Relaxed structures: HfSn4S3Se7

In HfSn4S3Se7, every Sn atom was replaced by Ti or Zr. Each began in the structure of HfSn4S3Se7, and the atoms and the lattice relaxed within its symmetry.

HfTi4S3Se7 (P3m1), relaxed in r2SCAN+D3(BJ):
{"group": "P3m1", "cell": {"a": 3.545, "c": 29.855}, "sites": [["Hf", "1a", 0, 0, 0.6012], ["S", "1b", "1/3", "2/3", 0.4466], ["S", "1c", "2/3", "1/3", 0.756], ["S", "1c", "2/3", "1/3", 0.951], ["Se", "1b", "1/3", "2/3", 0.0468], ["Se", "1b", "1/3", "2/3", 0.2496], ["Se", "1b", "1/3", "2/3", 0.6563], ["Se", "1b", "1/3", "2/3", 0.8517], ["Se", "1c", "2/3", "1/3", 0.1479], ["Se", "1c", "2/3", "1/3", 0.3508], ["Se", "1c", "2/3", "1/3", 0.5462], ["Ti", "1a", 0, 0, 0.1988], ["Ti", "1a", 0, 0, 0.4029], ["Ti", "1a", 0, 0, 0.7996], ["Ti", "1a", 0, 0, 0.9946]]}

HfTi4S3Se7 (P3m1), relaxed in rVV10:
{"group": "P3m1", "cell": {"a": 3.586, "c": 29.961}, "sites": [["Hf", "1a", 0, 0, 0.6012], ["S", "1b", "1/3", "2/3", 0.447], ["S", "1c", "2/3", "1/3", 0.7555], ["S", "1c", "2/3", "1/3", 0.9507], ["Se", "1b", "1/3", "2/3", 0.0477], ["Se", "1b", "1/3", "2/3", 0.2505], ["Se", "1b", "1/3", "2/3", 0.6572], ["Se", "1b", "1/3", "2/3", 0.8526], ["Se", "1c", "2/3", "1/3", 0.1471], ["Se", "1c", "2/3", "1/3", 0.3499], ["Se", "1c", "2/3", "1/3", 0.5452], ["Ti", "1a", 0, 0, 0.1988], ["Ti", "1a", 0, 0, 0.4032], ["Ti", "1a", 0, 0, 0.7992], ["Ti", "1a", 0, 0, 0.9943]]}

HfZr4S3Se7 (P3m1), relaxed in rVV10:
{"group": "P3m1", "cell": {"a": 3.78, "c": 30.398}, "sites": [["Hf", "1a", 0, 0, 0.6011], ["S", "1b", "1/3", "2/3", 0.4509], ["S", "1c", "2/3", "1/3", 0.7513], ["S", "1c", "2/3", "1/3", 0.9485], ["Se", "1b", "1/3", "2/3", 0.0484], ["Se", "1b", "1/3", "2/3", 0.2529], ["Se", "1b", "1/3", "2/3", 0.6535], ["Se", "1b", "1/3", "2/3", 0.8512], ["Se", "1c", "2/3", "1/3", 0.1465], ["Se", "1c", "2/3", "1/3", 0.351], ["Se", "1c", "2/3", "1/3", 0.5487], ["Zr", "1a", 0, 0, 0.1997], ["Zr", "1a", 0, 0, 0.4051], ["Zr", "1a", 0, 0, 0.7971], ["Zr", "1a", 0, 0, 0.9943]]}

HfTi4S3Se7 (P3m1), held on the lattice of HfSn4S3Se7, relaxed in r2SCAN+D3(BJ):
{"group": "P3m1", "cell": {"a": 3.762, "c": 30.683}, "sites": [["Hf", "1a", 0, 0, 0.6004], ["S", "1b", "1/3", "2/3", 0.4391], ["S", "1c", "2/3", "1/3", 0.762], ["S", "1c", "2/3", "1/3", 0.9579], ["Se", "1b", "1/3", "2/3", 0.0455], ["Se", "1b", "1/3", "2/3", 0.2452], ["Se", "1b", "1/3", "2/3", 0.6512], ["Se", "1b", "1/3", "2/3", 0.8497], ["Se", "1c", "2/3", "1/3", 0.1516], ["Se", "1c", "2/3", "1/3", 0.3515], ["Se", "1c", "2/3", "1/3", 0.5495], ["Ti", "1a", 0, 0, 0.1984], ["Ti", "1a", 0, 0, 0.4002], ["Ti", "1a", 0, 0, 0.801], ["Ti", "1a", 0, 0, 0.9968]]}

HfTi4S3Se7 (P3m1), held on the lattice of HfSn4S3Se7, relaxed in rVV10:
{"group": "P3m1", "cell": {"a": 3.846, "c": 30.167}, "sites": [["Hf", "1a", 0, 0, 0.6003], ["S", "1b", "1/3", "2/3", 0.4391], ["S", "1c", "2/3", "1/3", 0.7621], ["S", "1c", "2/3", "1/3", 0.9578], ["Se", "1b", "1/3", "2/3", 0.047], ["Se", "1b", "1/3", "2/3", 0.2459], ["Se", "1b", "1/3", "2/3", 0.6525], ["Se", "1b", "1/3", "2/3", 0.8515], ["Se", "1c", "2/3", "1/3", 0.15], ["Se", "1c", "2/3", "1/3", 0.3498], ["Se", "1c", "2/3", "1/3", 0.5481], ["Ti", "1a", 0, 0, 0.198], ["Ti", "1a", 0, 0, 0.4003], ["Ti", "1a", 0, 0, 0.801], ["Ti", "1a", 0, 0, 0.9965]]}
